Al5In3P4As4 (P1)

Al5In3P4As4 was derived from Ga2PAs (Cm; itself made from GaP by substitution) by replacing Ga by In, then replacing 62.5% of the In by Al in an ordered pattern.

We optimised the atoms and lattice with plane-wave r2SCAN in VASP. We then ran the hybrid HSE06 (VASP) on the result. For comparison we relaxed it with PBE (VASP).

Computing times, on virtual CPUs of a shared server
Method | k-points | One run
r2SCAN (VASP) | 4×4×4 | not given
r2SCAN (GPAW) | 4×4×4 | 24 min on 8 CPUs
PBE (VASP) | 4×4×4 | not given
SCAN (GPAW) | 4×4×4 | 27 min on 8 CPUs
HSE06 (VASP) | 2×2×2 | not given
One run is the wall time to compute the 16-atom cell from scratch, at fixed geometry with those k-points, plus any analysis of its bands, orbitals and charges, which differs between methods.

The formation energy's elemental references include orthorhombic P.

The crystal is triclinic (P1). Its primitive cell in extended XYZ format, in Å:
16
Lattice="6.7223 2.0267 -0.0042 0.0034 8.0958 -0.002 -1.2242 4.0456 6.9067" pbc="T T T"
P 1.946 6.067 3.895
P 1.775 10.129 3.962
P 5.429 5.981 2.22
P 5.629 10.212 2.14
Al 6.698 10.109 0.02
Al 3.096 6.07 1.786
Al -0.575 2.034 3.433
Al 2.399 8.1 5.118
Al 2.405 4.046 5.127
In 6.659 6.091 0.023
In 3.1 10.118 1.768
In -0.547 6.06 3.426
As 4.791 8.006 5.62
As 4.827 12.234 5.522
As 2.43 8 0.38
As 2.512 4.145 0.397

Method | Band gap (eV) | Formation energy (eV/atom) | Volume per atom (Å³) | Harmonic-mean electron mass (m_e)
r2SCAN | 1.76 | −0.555 | 23.49 | 0.349
HSE06 | 2.11 | n/a | n/a | n/a
PBE | 1.28 | −0.417 | 24.12 | 0.115

In r2SCAN the gap is indirect; the valence edge is mainly As p and P p. The tight-binding model GFN1-xTB has no result, as it failed a test of convergence.

At 0 K, the machine-learned potential PET-OMAD-S+D3(BJ) finds no imaginary vibration in a supercell of 32 atoms. Its r2SCAN energy of mixing from In2PAs and Al2PAs in the Cm structure is +16 meV/atom.